Relaxed structures: In3P2Sb

One point defect at a time was put into strained In3P2Sb: In vacancy (next to 3 P and 1 Sb); P interstitial. The perfect cell has 24 atoms. Its lattice was held, and the atoms relaxed.

A neutral In vacancy (next to 3 P and 1 Sb) in In3P2Sb (P3m1), under +2% of biaxial strain in the (0001) plane ({111} on the underlying cubic axes), 24-atom cell, relaxed in PBEsol (VASP):
23
Lattice="-8.7568 0 0 4.3784 7.5836 0 0 0 -10.4849" pbc="T T T"
In 2.186 3.799 -10.483
P -2.193 6.309 -9.853
P -4.357 2.503 -9.809
P -0.028 2.503 -9.809
P 2.186 6.345 -9.762
In -4.099 2.356 -7.24
In -0.286 2.356 -7.24
In -2.193 6.259 -7.241
In 2.186 6.86 -7.188
Sb -6.571 1.286 -6.276
Sb -4.5 5.025 -6.306
Sb 0.115 5.025 -6.306
Sb -2.193 1.242 -3.708
In -6.571 1.298 -3.452
In -4.412 5.02 -3.487
In 0.027 5.02 -3.487
P -4.349 0.004 -2.682
P -0.037 0.004 -2.682
P -2.193 3.733 -2.688
P 2.186 3.79 -2.598
In -2.193 3.769 -0.106
In 0.023 7.574 -0.099
In 4.349 7.574 -0.099

A neutral P interstitial in In3P2Sb (P3m1), under +2% of biaxial strain in the (0001) plane ({111} on the underlying cubic axes), 24-atom cell, relaxed in PBEsol (VASP):
25
Lattice="-8.7568 0 0 4.3784 7.5836 0 0 0 -10.4849" pbc="T T T"
In 0.095 7.565 -10.478
P 0.258 2.422 -9.859
P -2.045 6.171 -9.854
P 2.272 6.182 -9.932
P -4.238 2.464 -9.71
P 0.551 3.069 -7.77
In 1.949 5.267 -7.587
In -2.343 6.348 -7.367
In -4.186 2.228 -7.134
Sb -6.785 1.392 -6.411
Sb -1.939 0.788 -6.166
Sb -4.382 4.894 -6.187
In -1.309 3.622 -5.846
Sb 0.097 6.387 -5.81
In -6.631 1.235 -3.445
In -2.25 1.181 -3.374
In -4.278 5.065 -3.347
In 0.056 5.104 -3.205
P -6.485 3.76 -2.776
P -2.112 3.727 -2.618
P -4.384 7.569 -2.585
P -4.447 0.042 -2.527
In -6.355 3.677 -0.237
In -2.047 3.631 -0.041
In -4.247 7.421 -0.017
